Relaxed structures: Ta3Mo2CrN6

In Ta3Mo2CrN6, every Mo atom was replaced by Zr or W. Each began in the structure of Ta3Mo2CrN6, and the atoms and the lattice relaxed within its symmetry.

Ta3Zr2CrN6 (P3m1), held on the lattice of Ta3Mo2CrN6, relaxed in PBEsol (VASP):
{"group": "P3m1", "cell": {"a": 2.852, "c": 16.901}, "sites": [["Cr", "1a", 0, 0, 0.4989], ["N", "1b", "1/3", "2/3", 0.2588], ["N", "1b", "1/3", "2/3", 0.5656], ["N", "1b", "1/3", "2/3", 0.91], ["N", "1c", "2/3", "1/3", 0.0917], ["N", "1c", "2/3", "1/3", 0.4249], ["N", "1c", "2/3", "1/3", 0.7474], ["Ta", "1a", 0, 0, 0.1728], ["Ta", "1a", 0, 0, 0.3433], ["Ta", "1a", 0, 0, 0.8288], ["Zr", "1a", 0, 0, 0.0008], ["Zr", "1a", 0, 0, 0.657]]}
